Relaxed structures: Ti2NbTa2C5

The amount of P in Ti2NbTa2C5 was varied, by putting it in place of one C atom (site 3 of 5) in cells of 40 and 10 atoms. In each cell the atoms and the lattice relaxed.

Ti2NbTa2C5 (R3m), relaxed in r2SCAN (VASP):
{"group": "R3m", "cell": {"a": 3.128, "c": 38.242}, "sites": [["C", "3a", 0, 0, 0.0986], ["C", "3a", 0, 0, 0.2998], ["C", "3a", 0, 0, 0.5005], ["C", "3a", 0, 0, 0.7001], ["C", "3a", 0, 0, 0.9009], ["Nb", "3a", 0, 0, 0.7992], ["Ta", "3a", 0, 0, 0.2008], ["Ta", "3a", 0, 0, 0.9999], ["Ti", "3a", 0, 0, 0.3998], ["Ti", "3a", 0, 0, 0.6004]]}

P substituting for C (site 3 of 5) in Ti2NbTa2C5 (R3m), 5% P, relaxed in r2SCAN (VASP):
{"group": "R3m", "cell": {"a": 6.304, "c": 38.551}, "sites": [["C", "3a", 0, 0, 0.1996], ["C", "3a", 0, 0, 0.4048], ["C", "3a", 0, 0, 0.5964], ["C", "3a", 0, 0, 0.8005], ["C", "9b", 0.0006, 0.5003, 0.4019], ["C", "9b", 0.0012, 0.5006, 0.8006], ["C", "9b", 0.1669, 0.3338, 0.3325], ["C", "9b", 0.1669, 0.3338, 0.9318], ["C", "9b", 0.1672, 0.3344, 0.5329], ["Nb", "3a", 0, 0, 0.7005], ["Nb", "9b", 0.1776, 0.3551, 0.0372], ["P", "3a", 0, 0, 0.0004], ["Ta", "3a", 0, 0, 0.2995], ["Ta", "3a", 0, 0, 0.5002], ["Ta", "9b", 0.0169, 0.5085, 0.2961], ["Ta", "9b", 0.1667, 0.3335, 0.8334], ["Ti", "3a", 0, 0, 0.1006], ["Ti", "3a", 0, 0, 0.8989], ["Ti", "9b", 0.0021, 0.5011, 0.899], ["Ti", "9b", 0.1673, 0.3346, 0.4342]]}

P substituting for C (site 3 of 5) in Ti2NbTa2C5 (R3m), 5% P, relaxed in PBEsol (VASP):
{"group": "R3m", "cell": {"a": 6.261, "c": 38.258}, "sites": [["C", "3a", 0, 0, 0.0952], ["C", "3a", 0, 0, 0.3003], ["C", "3a", 0, 0, 0.6997], ["C", "3a", 0, 0, 0.9039], ["C", "9b", 0.0003, 0.5001, 0.5006], ["C", "9b", 0.0006, 0.5003, 0.9018], ["C", "9b", 0.0011, 0.5005, 0.3003], ["C", "9b", 0.167, 0.334, 0.4313], ["C", "9b", 0.1672, 0.3344, 0.033], ["Nb", "3a", 0, 0, 0.7994], ["Nb", "9b", 0.0208, 0.5104, 0.7959], ["P", "3a", 0, 0, 0.4995], ["Ta", "3a", 0, 0, 0.2006], ["Ta", "3a", 0, 0, 0.9999], ["Ta", "9b", 0.0001, 0.5, 0], ["Ta", "9b", 0.1752, 0.3503, 0.5374], ["Ti", "3a", 0, 0, 0.3993], ["Ti", "3a", 0, 0, 0.6011], ["Ti", "9b", 0.0016, 0.5008, 0.3991], ["Ti", "9b", 0.1678, 0.3355, 0.9344]]}

P substituting for C (site 3 of 5) in Ti2NbTa2C5 (R3m), 20% P, relaxed in r2SCAN (VASP):
10
Lattice="-3.1694 0 0 1.5847 -2.7448 0 1.5847 0.9149 13.5499" pbc="T T T"
C 0 -1.83 1.251
Ti -1.585 -0.915 2.53
C 0 0 3.757
Nb 0 -1.83 4.919
P 1.585 -0.915 6.806
Ta 0 0 8.623
C 0 -1.83 9.775
Ti 1.585 -0.915 11.021
C 0 0 12.295
Ta -1.585 0.915 13.548

P substituting for C (site 3 of 5) in Ti2NbTa2C5 (R3m), 20% P, relaxed in PBEsol (VASP):
10
Lattice="-3.1388 0 0 1.5694 -2.7183 0 1.5694 0.9061 13.5096" pbc="T T T"
Ta 0 0 -0.001
C 0 -1.812 1.254
Ti -1.569 -0.906 2.512
C 0 0 3.727
Nb 0 -1.812 4.895
P 1.569 -0.906 6.775
Ta 0 0 8.608
C 0 -1.812 9.77
Ti 1.569 -0.906 10.999
C 0 0 12.254
